Cubic NaK3TiS4 from first principles

NaK3TiS4 was modelled from NaAg3ZrTe4 (P-43m) by replacing Te by S, then replacing Zr by Ti, then replacing Ag by K.

We optimised the atoms and lattice with plane-wave r2SCAN in our DFT code, keeping the symmetry. We then ran G0W0@HSE06 (VASP) on the result. For comparison we relaxed it with PBEsol (our DFT code).

Computing times, on virtual CPUs of a shared Intel Xeon server
Method | k-points | One run
r2SCAN (our DFT code) | 5×5×5 | 1.7 min on 1 CPU
PBEsol (our DFT code) | 5×5×5 | 63 s on 1 CPU
LAK (VASP) | 5×5×5 | not given
TASK (VASP) | 5×5×5 | not given
M08-SO (VASP) | 3×3×3 | not given
HSE06 (our DFT code) | 3×3×3 | 57 s on 2 CPUs
G0W0@HSE06 (VASP) | 2×2×2 | not given
evGW0@PBEsol (VASP) | 2×2×2 | not given
G0W0+BSE (VASP) | 4×4×4 | not given
One run is the wall time to compute the 9-atom cell from scratch, at fixed geometry with those k-points, plus any analysis of its bands, orbitals and charges, which differs between methods. The time of a method with +BSE in its name includes its semilocal bands and screening, but not the run whose gap it borrows.

A machine-learned potential finds that this structure, once disturbed, distorts and gains at least 152 meV per atom. The G0W0@HSE06 gap is rough, as its basis and k-mesh aren't fully converged. The formation energy's elemental references include the S8 molecule.

The crystal is cubic (P-43m). Its primitive cell in POSCAR format:
NaK3TiS4
1.0
7.3896 0 0
0 7.3896 0
0 0 7.3896
Na Ti K S
1 1 3 4
Direct
0 0 0
0.5 0.5 0.5
0 0.5 0.5
0.5 0 0.5
0.5 0.5 0
0.3209 0.3209 0.3209
0.3209 0.6791 0.6791
0.6791 0.6791 0.3209
0.6791 0.3209 0.6791

Na has 4 S at 4.11 Å.

At 0 K, r2SCAN finds it unstable, with imaginary vibration at the zone centre (down to 70i cm⁻¹).

Property | r2SCAN | G0W0@HSE06 | PBEsol
Band gap (eV) | 2.28 | 4.00 | 1.80
Formation energy (eV/atom) | −1.279 | n/a | −1.080
Volume per atom (Å³) | 44.84 | n/a | 43.34
Harmonic-mean electron mass (m_e) | 1.711 | n/a | 1.553
Mean electronic permittivity | 2.47 | n/a | 2.66
Highest TO phonon at Γ (cm⁻¹) | 401 | n/a | 401

In r2SCAN the gap is direct; the valence edge is mainly S p; the conduction edge is mainly Na s and K s. The self-consistent evGW0@PBEsol in the program VASP gives a band gap of 3.83 eV. Excitons were added by the Bethe-Salpeter equation (G0W0+BSE, in VASP), on r2SCAN bands moved rigidly to the gap of G0W0@HSE06. In tests, such excitons' binding energies lay 10 to 90% above those of published calculations. The ions are held still. In a polar crystal their screening weakens the real binding, at times severalfold if it is well under 1 eV. Too narrow a borrowed gap puts the excitons too low by as much, and an index too high. In G0W0+BSE, the lowest direct exciton's binding energy is 1.60 eV and the lowest bright exciton's energy is 2.60 eV. The binding energy counts from the smallest direct gap, and that exciton is dark or weak.